Relaxed structures: GeSb2Se4

One point defect at a time was put into GeSb2Se4: Ge vacancy; Ge-on-Se antisite (next to 3 Sb); Sb vacancy (site 2 of 2). The perfect cell has 28 atoms. Its lattice was held, and the atoms relaxed.

A neutral Ge vacancy in GeSb2Se4 (R3m), 28-atom cell, relaxed in rev-vdW-DF2 (VASP):
{"group": "R3m", "cell": {"a": 8.043, "c": 38.939}, "sites": [["Ge", "9b", 0.0199, 0.51, 0.436], ["Sb", "3a", 0, 0, 0.0012], ["Sb", "3a", 0, 0, 0.5695], ["Sb", "9b", 0.0031, 0.5015, 0.5707], ["Sb", "9b", 0.0031, 0.5016, 0.0028], ["Se", "3a", 0, 0, 0.1314], ["Se", "3a", 0, 0, 0.288], ["Se", "3a", 0, 0, 0.7111], ["Se", "3a", 0, 0, 0.8631], ["Se", "9b", 0.1669, 0.3337, 0.4648], ["Se", "9b", 0.1669, 0.3338, 0.0436], ["Se", "9b", 0.167, 0.3339, 0.6204], ["Se", "9b", 0.167, 0.3339, 0.1963]]}

A neutral Ge-on-Se antisite (next to 3 Sb) in GeSb2Se4 (R3m), 28-atom cell, relaxed in rev-vdW-DF2 (VASP):
{"group": "R3m", "cell": {"a": 8.043, "c": 38.939}, "sites": [["Ge", "3a", 0, 0, 0.3569], ["Ge", "3a", 0, 0, 0.9352], ["Ge", "9b", 0.1667, 0.3334, 0.2645], ["Sb", "3a", 0, 0, 0.0758], ["Sb", "3a", 0, 0, 0.508], ["Sb", "9b", 0.011, 0.5055, 0.0659], ["Sb", "9b", 0.1667, 0.3334, 0.8339], ["Se", "3a", 0, 0, 0.2112], ["Se", "3a", 0, 0, 0.6314], ["Se", "3a", 0, 0, 0.7906], ["Se", "9b", 0, 0.5, 0.7894], ["Se", "9b", 0.1676, 0.3352, 0.546], ["Se", "9b", 0.1677, 0.3353, 0.6976], ["Se", "9b", 0.1684, 0.3369, 0.9663]]}
